Relaxed structures: In2GaAlAs3P

Biaxial strain was applied to In2GaAlAs3P in the (001) plane. Positive strain is tensile. Indices refer to the conventional cell of the ordered crystal (Cm). The atoms and the rest of the lattice relaxed, so that the only stress is the imposed one.

In2GaAlAs3P (Cm), relaxed in r2SCAN+SOC:
{"group": "Cm", "cell": {"a": 13.67, "b": 4.125, "c": 7.145, "beta": 99.84}, "sites": [["Al", "2a", 0.187, 0.5, 0.558], ["As", "2a", 0.0042, 0.5, 0.4861], ["As", "2a", 0.2413, 0, 0.7344], ["As", "2a", 0.2587, 0.5, 0.2671], ["Ga", "2a", 0.4412, 0.5, 0.3103], ["In", "2a", 0.1851, 0, 0.0676], ["In", "2a", 0.4368, 0, 0.8137], ["P", "2a", 0.4956, 0.5, 0.0129]]}

In2GaAlAs3P (Cm), -2% biaxial strain in the (001) plane, relaxed in HSE06:
{"group": "Cm", "cell": {"a": 13.411, "b": 4.045, "c": 7.248, "beta": 98.85}, "sites": [["Al", "2a", 0.1874, 0.5, 0.5581], ["As", "2a", 0.0037, 0.5, 0.4867], ["As", "2a", 0.2412, 0, 0.7362], ["As", "2a", 0.2577, 0.5, 0.2675], ["Ga", "2a", 0.4415, 0.5, 0.3094], ["In", "2a", 0.1856, 0, 0.0665], ["In", "2a", 0.4378, 0, 0.8129], ["P", "2a", 0.4951, 0.5, 0.0128]]}

In2GaAlAs3P (Cm), -2% biaxial strain in the (001) plane, relaxed in PBEsol:
{"group": "Cm", "cell": {"a": 13.366, "b": 4.035, "c": 7.224, "beta": 98.86}, "sites": [["Al", "2a", 0.1875, 0.5, 0.5584], ["As", "2a", 0.0034, 0.5, 0.4858], ["As", "2a", 0.241, 0, 0.7366], ["As", "2a", 0.2581, 0.5, 0.2676], ["Ga", "2a", 0.4416, 0.5, 0.3091], ["In", "2a", 0.1855, 0, 0.067], ["In", "2a", 0.4379, 0, 0.8126], ["P", "2a", 0.495, 0.5, 0.013]]}

In2GaAlAs3P (Cm), -2% biaxial strain in the (001) plane, relaxed in r2SCAN:
{"group": "Cm", "cell": {"a": 13.4, "b": 4.043, "c": 7.243, "beta": 98.84}, "sites": [["Al", "2a", 0.1874, 0.5, 0.5581], ["As", "2a", 0.0038, 0.5, 0.4857], ["As", "2a", 0.2408, 0, 0.7356], ["As", "2a", 0.2581, 0.5, 0.2683], ["Ga", "2a", 0.4415, 0.5, 0.3094], ["In", "2a", 0.1859, 0, 0.0669], ["In", "2a", 0.4377, 0, 0.8123], ["P", "2a", 0.495, 0.5, 0.0136]]}

In2GaAlAs3P (Cm), -2% biaxial strain in the (001) plane, relaxed in r2SCAN+SOC:
{"group": "Cm", "cell": {"a": 13.397, "b": 4.042, "c": 7.242, "beta": 98.83}, "sites": [["Al", "2a", 0.1874, 0.5, 0.5578], ["As", "2a", 0.0037, 0.5, 0.4861], ["As", "2a", 0.2409, 0, 0.7354], ["As", "2a", 0.2581, 0.5, 0.2678], ["Ga", "2a", 0.4415, 0.5, 0.3097], ["In", "2a", 0.1858, 0, 0.0665], ["In", "2a", 0.4377, 0, 0.8128], ["P", "2a", 0.495, 0.5, 0.0138]]}

In2GaAlAs3P (Cm), -1% biaxial strain in the (001) plane, relaxed in HSE06:
{"group": "Cm", "cell": {"a": 13.548, "b": 4.086, "c": 7.2, "beta": 99.34}, "sites": [["Al", "2a", 0.1872, 0.5, 0.5583], ["As", "2a", 0.004, 0.5, 0.4866], ["As", "2a", 0.2414, 0, 0.7357], ["As", "2a", 0.258, 0.5, 0.2671], ["Ga", "2a", 0.4414, 0.5, 0.3096], ["In", "2a", 0.1852, 0, 0.0672], ["In", "2a", 0.4374, 0, 0.8132], ["P", "2a", 0.4955, 0.5, 0.0123]]}

In2GaAlAs3P (Cm), -1% biaxial strain in the (001) plane, relaxed in PBEsol:
{"group": "Cm", "cell": {"a": 13.502, "b": 4.076, "c": 7.172, "beta": 99.36}, "sites": [["Al", "2a", 0.1872, 0.5, 0.5583], ["As", "2a", 0.0037, 0.5, 0.4859], ["As", "2a", 0.2413, 0, 0.7359], ["As", "2a", 0.2584, 0.5, 0.267], ["Ga", "2a", 0.4414, 0.5, 0.3096], ["In", "2a", 0.1851, 0, 0.0674], ["In", "2a", 0.4374, 0, 0.8133], ["P", "2a", 0.4954, 0.5, 0.0127]]}

In2GaAlAs3P (Cm), -1% biaxial strain in the (001) plane, relaxed in r2SCAN:
{"group": "Cm", "cell": {"a": 13.536, "b": 4.084, "c": 7.194, "beta": 99.33}, "sites": [["Al", "2a", 0.1872, 0.5, 0.5581], ["As", "2a", 0.004, 0.5, 0.4859], ["As", "2a", 0.241, 0, 0.735], ["As", "2a", 0.2585, 0.5, 0.2677], ["Ga", "2a", 0.4413, 0.5, 0.3099], ["In", "2a", 0.1855, 0, 0.0673], ["In", "2a", 0.4372, 0, 0.813], ["P", "2a", 0.4953, 0.5, 0.0132]]}

In2GaAlAs3P (Cm), -1% biaxial strain in the (001) plane, relaxed in r2SCAN+SOC:
{"group": "Cm", "cell": {"a": 13.534, "b": 4.084, "c": 7.193, "beta": 99.33}, "sites": [["Al", "2a", 0.1872, 0.5, 0.5579], ["As", "2a", 0.004, 0.5, 0.4861], ["As", "2a", 0.2411, 0, 0.7349], ["As", "2a", 0.2584, 0.5, 0.2675], ["Ga", "2a", 0.4413, 0.5, 0.31], ["In", "2a", 0.1855, 0, 0.067], ["In", "2a", 0.4373, 0, 0.8132], ["P", "2a", 0.4953, 0.5, 0.0133]]}

In2GaAlAs3P (Cm), +1% biaxial strain in the (001) plane, relaxed in HSE06:
{"group": "Cm", "cell": {"a": 13.821, "b": 4.168, "c": 7.107, "beta": 100.34}, "sites": [["Al", "2a", 0.3131, 0, 0.4419], ["As", "2a", 0.2414, 0, 0.7339], ["As", "2a", 0.2581, 0.5, 0.2656], ["As", "2a", 0.4956, 0, 0.5131], ["Ga", "2a", 0.0589, 0, 0.6895], ["In", "2a", 0.0635, 0.5, 0.1856], ["In", "2a", 0.3154, 0.5, 0.9321], ["P", "2a", 0.004, 0, 0.9882]]}

In2GaAlAs3P (Cm), +1% biaxial strain in the (001) plane, relaxed in PBEsol:
{"group": "Cm", "cell": {"a": 13.775, "b": 4.159, "c": 7.073, "beta": 100.44}, "sites": [["Al", "2a", 0.3132, 0, 0.4417], ["As", "2a", 0.2409, 0, 0.7337], ["As", "2a", 0.2582, 0.5, 0.2655], ["As", "2a", 0.4958, 0, 0.5139], ["Ga", "2a", 0.0589, 0, 0.6896], ["In", "2a", 0.0634, 0.5, 0.1857], ["In", "2a", 0.3155, 0.5, 0.9318], ["P", "2a", 0.0041, 0, 0.988]]}

In2GaAlAs3P (Cm), +1% biaxial strain in the (001) plane, relaxed in r2SCAN:
{"group": "Cm", "cell": {"a": 13.809, "b": 4.167, "c": 7.101, "beta": 100.36}, "sites": [["Al", "2a", 0.3132, 0, 0.4421], ["As", "2a", 0.241, 0, 0.7333], ["As", "2a", 0.2585, 0.5, 0.2663], ["As", "2a", 0.4955, 0, 0.5137], ["Ga", "2a", 0.0589, 0, 0.6893], ["In", "2a", 0.0636, 0.5, 0.1858], ["In", "2a", 0.3152, 0.5, 0.932], ["P", "2a", 0.0041, 0, 0.9874]]}

In2GaAlAs3P (Cm), +1% biaxial strain in the (001) plane, relaxed in r2SCAN+SOC:
{"group": "Cm", "cell": {"a": 13.807, "b": 4.166, "c": 7.099, "beta": 100.36}, "sites": [["Al", "2a", 0.3132, 0, 0.442], ["As", "2a", 0.241, 0, 0.7333], ["As", "2a", 0.2585, 0.5, 0.2663], ["As", "2a", 0.4955, 0, 0.5137], ["Ga", "2a", 0.0589, 0, 0.6893], ["In", "2a", 0.0636, 0.5, 0.1858], ["In", "2a", 0.3152, 0.5, 0.9321], ["P", "2a", 0.0041, 0, 0.9875]]}

In2GaAlAs3P (Cm), +2% biaxial strain in the (001) plane, relaxed in HSE06:
{"group": "Cm", "cell": {"a": 13.958, "b": 4.21, "c": 7.063, "beta": 100.86}, "sites": [["Al", "2a", 0.3133, 0, 0.4419], ["As", "2a", 0.2412, 0, 0.7342], ["As", "2a", 0.258, 0.5, 0.2661], ["As", "2a", 0.4953, 0, 0.513], ["Ga", "2a", 0.0589, 0, 0.6893], ["In", "2a", 0.0639, 0.5, 0.1852], ["In", "2a", 0.3157, 0.5, 0.9317], ["P", "2a", 0.0038, 0, 0.9887]]}

In2GaAlAs3P (Cm), +2% biaxial strain in the (001) plane, relaxed in PBEsol:
{"group": "Cm", "cell": {"a": 13.911, "b": 4.2, "c": 7.026, "beta": 101.01}, "sites": [["Al", "2a", 0.3133, 0, 0.4417], ["As", "2a", 0.2407, 0, 0.734], ["As", "2a", 0.2581, 0.5, 0.2661], ["As", "2a", 0.4956, 0, 0.5138], ["Ga", "2a", 0.0589, 0, 0.6893], ["In", "2a", 0.0638, 0.5, 0.1853], ["In", "2a", 0.3158, 0.5, 0.9313], ["P", "2a", 0.0038, 0, 0.9884]]}

In2GaAlAs3P (Cm), +2% biaxial strain in the (001) plane, relaxed in r2SCAN:
{"group": "Cm", "cell": {"a": 13.946, "b": 4.208, "c": 7.056, "beta": 100.9}, "sites": [["Al", "2a", 0.3133, 0, 0.442], ["As", "2a", 0.2407, 0, 0.7336], ["As", "2a", 0.2584, 0.5, 0.2669], ["As", "2a", 0.4953, 0, 0.5136], ["Ga", "2a", 0.0589, 0, 0.6891], ["In", "2a", 0.064, 0.5, 0.1855], ["In", "2a", 0.3155, 0.5, 0.9316], ["P", "2a", 0.0039, 0, 0.9878]]}

In2GaAlAs3P (Cm), +2% biaxial strain in the (001) plane, relaxed in r2SCAN+SOC:
{"group": "Cm", "cell": {"a": 13.944, "b": 4.207, "c": 7.055, "beta": 100.9}, "sites": [["Al", "2a", 0.3133, 0, 0.442], ["As", "2a", 0.2408, 0, 0.7336], ["As", "2a", 0.2583, 0.5, 0.2668], ["As", "2a", 0.4953, 0, 0.5136], ["Ga", "2a", 0.059, 0, 0.6891], ["In", "2a", 0.064, 0.5, 0.1854], ["In", "2a", 0.3155, 0.5, 0.9316], ["P", "2a", 0.0039, 0, 0.9879]]}

In2GaAlAs3P (Cm), +2% biaxial strain in the (001) plane, other dimensions held, relaxed in HSE06:
{"group": "Cm", "cell": {"a": 13.958, "b": 4.21, "c": 7.157, "beta": 100.02}, "sites": [["Al", "2a", 0.3132, 0, 0.442], ["As", "2a", 0.2416, 0, 0.7346], ["As", "2a", 0.2579, 0.5, 0.2659], ["As", "2a", 0.4955, 0, 0.513], ["Ga", "2a", 0.0589, 0, 0.6895], ["In", "2a", 0.0636, 0.5, 0.1848], ["In", "2a", 0.3154, 0.5, 0.932], ["P", "2a", 0.0038, 0, 0.9883]]}

In2GaAlAs3P (Cm), +2% biaxial strain in the (001) plane, other dimensions held, relaxed in PBEsol:
{"group": "Cm", "cell": {"a": 13.911, "b": 4.2, "c": 7.126, "beta": 100.08}, "sites": [["Al", "2a", 0.3133, 0, 0.4417], ["As", "2a", 0.2412, 0, 0.7345], ["As", "2a", 0.258, 0.5, 0.2658], ["As", "2a", 0.4958, 0, 0.5138], ["Ga", "2a", 0.059, 0, 0.6896], ["In", "2a", 0.0635, 0.5, 0.1848], ["In", "2a", 0.3155, 0.5, 0.9317], ["P", "2a", 0.0038, 0, 0.9881]]}

In2GaAlAs3P (Cm), +2% biaxial strain in the (001) plane, other dimensions held, relaxed in r2SCAN:
{"group": "Cm", "cell": {"a": 13.946, "b": 4.208, "c": 7.151, "beta": 100.03}, "sites": [["Al", "2a", 0.3133, 0, 0.4421], ["As", "2a", 0.2412, 0, 0.734], ["As", "2a", 0.2583, 0.5, 0.2666], ["As", "2a", 0.4955, 0, 0.5136], ["Ga", "2a", 0.059, 0, 0.6893], ["In", "2a", 0.0637, 0.5, 0.185], ["In", "2a", 0.3152, 0.5, 0.9318], ["P", "2a", 0.0039, 0, 0.9875]]}

In2GaAlAs3P (Cm), +2% biaxial strain in the (001) plane, other dimensions held, relaxed in r2SCAN+SOC:
{"group": "Cm", "cell": {"a": 13.944, "b": 4.207, "c": 7.15, "beta": 100.03}, "sites": [["Al", "2a", 0.3133, 0, 0.4421], ["As", "2a", 0.2412, 0, 0.734], ["As", "2a", 0.2583, 0.5, 0.2665], ["As", "2a", 0.4955, 0, 0.5136], ["Ga", "2a", 0.059, 0, 0.6893], ["In", "2a", 0.0637, 0.5, 0.185], ["In", "2a", 0.3152, 0.5, 0.9319], ["P", "2a", 0.0039, 0, 0.9876]]}
